Crystal record: Ti2MnFeNi2Al2 (P-4m2)

This crystal was derived from Ti2MnFePt2Al2 (P-4m2) by replacing Pt by Ni.

Method
Structure relaxed by PBEsol in the program VASP. Relaxed separately: the machine-learned potential MACE-MPA-0.

Computing times, on virtual CPUs of a shared Intel Xeon server
Method | k-points | One run
PBEsol (VASP) | 9×9×7 | not given
MACE-MPA-0 | n/a | under 1 s on 1 CPU
PBEsol+DMFT (w2dynamics) | 10×10×8 | 15 min on 16 CPUs
One run is the wall time to compute the 8-atom cell from scratch, at fixed geometry with those k-points, plus any analysis of its bands, orbitals and charges, which differs between methods. DMFT's k-points and times are for primitive cells, which can have fewer atoms, and one run covers its bands and all the iterations of its loop.

The formation energy's elemental references include antiferromagnetic fcc Mn. The anisotropy is the energy with the spins across an axis, as a mean over such directions, less that with them along it. Here that axis is the crystal's main axis of symmetry. It is the spin-orbit part alone, with no dipolar or shape energy, for a perfectly ordered crystal at 0 K, from the magnetic force theorem on a finer k-mesh than the one listed (in the first method, 16×16×11). In tests on 17 metals, PBEsol gave the measured sign for 16, but came within a factor of two for only 10. Bulk Ti2MnFeNi2Al2 was computed with parallel spins. At its relaxed geometry under PBEsol, one antiparallel start ends within 15 meV per magnetic atom, so the true order is left open.

Structure
The crystal is tetragonal (P-4m2). Its primitive cell in POSCAR format:
Ti2MnFeNi2Al2
1.0
4.099 0 0
0 4.099 0
0 0 5.8011
Al Ti Mn Fe Ni
2 2 1 1 2
Direct
0 0.5 0.75
0.5 0 0.25
0 0.5 0.2506
0.5 0 0.7494
0 0 0
0.5 0.5 0.5
0.5 0.5 0
0 0 0.5

Properties
Method | Formation energy (eV/atom) | Spin moment per atom (μB) | Volume per atom (Å³) | Magnetocrystalline anisotropy (positive for an easy axis), in meV/atom
PBEsol | −0.510 | 0.07 | 12.18 | −0.001
MACE-MPA-0 | −0.476 | n/a | 12.41 | n/a

It has no band gap in PBEsol. Dynamical mean-field theory (PBEsol+DMFT in w2dynamics; U = 6.6 eV and J = 0.82 eV on Fe d; U = 6 eV and J = 0.76 eV on Mn d; U = 8.5 eV and J = 0.93 eV on Ni d; U = 3.7 eV and J = 0.57 eV on Ti d) describes the paramagnet at 600 K. Such results depend on U and J. The paramagnet is a Fermi liquid. It has a mass enhancement of 1.5 and no large unscreened d moment.

Stability
At 0 K, MACE-MPA-0 finds no imaginary vibration in a supercell of 64 atoms.